Orthorhombic Ta5Ru6Ni from first principles

The starting structure is a calculated one from the Alexandria database (agm006135634).

Method
We optimised the atoms and lattice with plane-wave r2SCAN in our DFT code, keeping the symmetry. We then ran the hybrid HSE06 (our DFT code) on the result. For comparison we relaxed it with PBEsol (our DFT code).

Computing times, on virtual CPUs of a shared Intel Xeon server
Method | k-points | One run
r2SCAN (our DFT code) | 8×8×8 | 2.9 min on 2 CPUs
r2SCAN (VASP) | 8×8×8 | not given
PBEsol (our DFT code) | 8×8×8 | 2.9 min on 1 CPU
r2SCAN (our DFT code, second run) | 8×8×8 | 88 s on 2 CPUs
HSE06 (our DFT code) | 8×8×8 | 92 s on 16 CPUs
One run is the wall time to compute the 12-atom cell from scratch, at fixed geometry with those k-points, plus any analysis of its bands, orbitals and charges, which differs between methods.

The properties listed below are for a state with no moment on Ni. HSE06 tends to make a metal's bands too wide and its moments too large, so a GGA is often nearer to measurement. The density of states is a broadened average over interpolated bands, and can be 20% or more from the value at the Fermi level itself.

Structure
{"space_group": "Immm (No. 71)", "abc_angstrom": [4.292, 6.617, 12.849], "angles": [90, 90, 90], "sites": [["Ni", "2d", 0, 0.5, 0], ["Ru", "4h", 0.5, 0.2292, 0], ["Ru", "8l", 0, 0.2387, 0.1678], ["Ta", "2a", 0, 0, 0], ["Ta", "4i", 0, 0, 0.3546], ["Ta", "4j", 0.5, 0, 0.176]]}

Properties
Property | Method and value
Formation energy (eV/atom) | r2SCAN gives −0.361, PBEsol gives −0.298
Volume per atom (Å³) | r2SCAN gives 15.21, PBEsol gives 14.98
Bulk modulus (GPa) | PBEsol gives 266
Density of states within 0.4 eV of E_F (states/eV per atom) | r2SCAN gives 0.62, HSE06 gives 0.42, PBEsol gives 0.68
Shear modulus (GPa) | PBEsol gives 80
Debye temperature from elasticity (K) | PBEsol gives 320

It has no band gap in r2SCAN, and the states at the Fermi level are mainly Ru d and Ta d. It has none in HSE06 either.

Stability
At 0 K, PBEsol finds no imaginary vibration at the zone centre, though the machine-learned potential SevenNet-l3i5 finds it unstable, with imaginary vibration at the zone centre (down to 53i cm⁻¹).